Magnetic moments of NdNi9In2 (P4/mbm)

The starting structure is Materials Project mp-1190769.

VASP relaxed the atoms and the lattice in PBE, with PBE PAW potentials (Ni_pv, In_d, Nd_3), a 520 eV cutoff, Gaussian smearing of 0.1 eV and 3×3×6 k-points along the computed cell's own vectors. The spins are collinear and spin–orbit coupling is left out, so no moment has an orbital part. An atom's moment is the part within a sphere round it, so the atoms' moments needn't add up to the cell's.

Computing times, on virtual CPUs of a shared Intel Xeon server
Method | k-points | Work | Runs | Total CPU time
PBE (VASP) | 3×3×6 | 1 cell of 24 atoms, relaxed | 2 | 82 min
A total includes any relaxation, mostly from another method's geometry, and further runs for band edges, spin states, other properties or references, whose cells and meshes can differ.

The 4f electrons of Nd are frozen in the core, as in Nd³⁺, so no computed moment includes theirs. By Hund's rules the free ion has 3.27 μB, from spin and orbit together, and a crystal's field can lower that. The PBE formation energy is against the pure elements, each relaxed by the same method, and has no fitted corrections. In a test on known compounds, such values lay typically 0.05 eV per atom from measured enthalpies, and over 0.18 in one case of ten. It doesn't show whether the crystal is stable against other compounds.

The crystal is tetragonal, P4/mbm (No. 127), with a = 8.265 Å, c = 4.867 Å. These and the sites are of the conventional cell, and the computed one has 24 atoms.

Element | Site | Position | Spin moment in PBE, without the 4f electrons of Nd (μB)
Ni | 8k | 0.3239, 0.1761, 0.2496 | 0.17
Ni | 8j | 0.0654, 0.2083, 1/2 | 0.23
Ni | 2c | 0, 1/2, 1/2 | 0.14
In | 4g | 0.1243, 0.3757, 0 | −0.01
Nd | 2a | 0, 0, 0 | −0.02

Net spin moment of the 24-atom cell, without the 4f electrons of Nd: PBE gives 3.11 μB
Formation energy: PBE gives −0.207 eV/atom
Volume: PBE gives 13.85 Å³ per atom

In PBE the state given has parallel spins, and no gap or one of under 0.1 eV. Its spins started with sizes of 1.5 μB on Ni. The crystal was relaxed from a start with parallel spins. No other order was tried, so the true one is left open. The relaxation kept the symmetry of the atoms and their starting spins. Any distortions of under 0.02 Å were then averaged out.